Relaxed structures: Zr3N2

In Zr3N2, every Zr atom was replaced by Ti or Mo. Each began in the structure of Zr3N2, and the atoms and the lattice relaxed within its symmetry.

Zr3N2 (R-3c), relaxed in GAM (VASP):
{"group": "R-3c", "cell": {"a": 5.676, "c": 15.79}, "sites": [["N", "12c", 0, 0, 0.1615], ["Zr", "18e", 0, 0.3259, 0.25]]}

Zr3N2 (R-3c), relaxed in optB86b-vdW (VASP):
{"group": "R-3c", "cell": {"a": 5.632, "c": 15.665}, "sites": [["N", "12c", 0, 0, 0.1614], ["Zr", "18e", 0, 0.3256, 0.75]]}

Zr3N2 (R-3c), relaxed in r2SCAN+D3(BJ) (our DFT code):
{"group": "R-3c", "cell": {"a": 5.626, "c": 15.648}, "sites": [["N", "12c", 0, 0, 0.1615], ["Zr", "18e", 0, 0.3255, 0.75]]}

Zr3N2 (R-3c), relaxed in HSE06 (our DFT code):
{"group": "R-3c", "cell": {"a": 5.621, "c": 15.635}, "sites": [["N", "12c", 0, 0, 0.1616], ["Zr", "18e", 0, 0.3246, 0.25]]}

Zr3N2 (R-3c), relaxed in HSE12 (our DFT code):
{"group": "R-3c", "cell": {"a": 5.617, "c": 15.622}, "sites": [["N", "12c", 0, 0, 0.1618], ["Zr", "18e", 0, 0.3246, 0.75]]}

Ti3N2 (R-3c), relaxed in optB86b-vdW (VASP):
{"group": "R-3c", "cell": {"a": 5.17, "c": 14.396}, "sites": [["N", "12c", 0, 0, 0.1594], ["Ti", "18e", 0, 0.3232, 0.25]]}

Ti3N2 (R-3c), relaxed in r2SCAN+D3(BJ) (our DFT code):
{"group": "R-3c", "cell": {"a": 5.147, "c": 14.346}, "sites": [["N", "12c", 0, 0, 0.1596], ["Ti", "18e", 0, 0.3237, 0.25]]}

Ti3N2 (R-3c), relaxed in HSE06 (our DFT code):
{"group": "R-3c", "cell": {"a": 5.149, "c": 14.29}, "sites": [["N", "12c", 0, 0, 0.1597], ["Ti", "18e", 0, 0.3236, 0.25]]}

Ti3N2 (R-3c), relaxed in HSE12 (our DFT code):
{"group": "R-3c", "cell": {"a": 5.142, "c": 14.249}, "sites": [["N", "12c", 0, 0, 0.1598], ["Ti", "18e", 0, 0.3239, 0.25]]}

Mo3N2 (R-3c), relaxed in GAM (VASP):
{"group": "R-3c", "cell": {"a": 5.041, "c": 15.56}, "sites": [["Mo", "18e", 0, 0.334, 0.25], ["N", "12c", 0, 0, 0.1619]]}

Mo3N2 (R-3c), relaxed in optB86b-vdW (VASP):
{"group": "R-3c", "cell": {"a": 5.011, "c": 15.602}, "sites": [["Mo", "18e", 0, 0.3328, 0.25], ["N", "12c", 0, 0, 0.1625]]}

Mo3N2 (R-3c), relaxed in r2SCAN+D3(BJ) (our DFT code):
{"group": "R-3c", "cell": {"a": 4.987, "c": 15.613}, "sites": [["Mo", "18e", 0, 0.3337, 0.75], ["N", "12c", 0, 0, 0.1626]]}

Mo3N2 (R-3c), relaxed in HSE06 (our DFT code):
{"group": "R-3c", "cell": {"a": 4.96, "c": 15.598}, "sites": [["Mo", "18e", 0, 0.3328, 0.25], ["N", "12c", 0, 0, 0.1627]]}

Mo3N2 (R-3c), relaxed in HSE12 (our DFT code):
{"group": "R-3c", "cell": {"a": 4.945, "c": 15.61}, "sites": [["Mo", "18e", 0, 0.3333, 0.75], ["N", "12c", 0, 0, 0.1629]]}

Ti3N2 (R-3c), held on the lattice of Zr3N2, relaxed in optB86b-vdW (VASP):
{"group": "R-3c", "cell": {"a": 5.632, "c": 15.665}, "sites": [["N", "12c", 0, 0, 0.1594], ["Ti", "18e", 0, 0.3143, 0.75]]}

Ti3N2 (R-3c), held on the lattice of Zr3N2, relaxed in r2SCAN+D3(BJ) (our DFT code):
{"group": "R-3c", "cell": {"a": 5.626, "c": 15.648}, "sites": [["N", "12c", 0, 0, 0.1599], ["Ti", "18e", 0, 0.3151, 0.25]]}

Ti3N2 (R-3c), held on the lattice of Zr3N2, relaxed in HSE06 (our DFT code):
{"group": "R-3c", "cell": {"a": 5.621, "c": 15.636}, "sites": [["N", "12c", 0, 0, 0.1603], ["Ti", "18e", 0, 0.3154, 0.25]]}

Ti3N2 (R-3c), held on the lattice of Zr3N2, relaxed in HSE12 (our DFT code):
{"group": "R-3c", "cell": {"a": 5.617, "c": 15.623}, "sites": [["N", "12c", 0, 0, 0.1605], ["Ti", "18e", 0, 0.3163, 0.25]]}
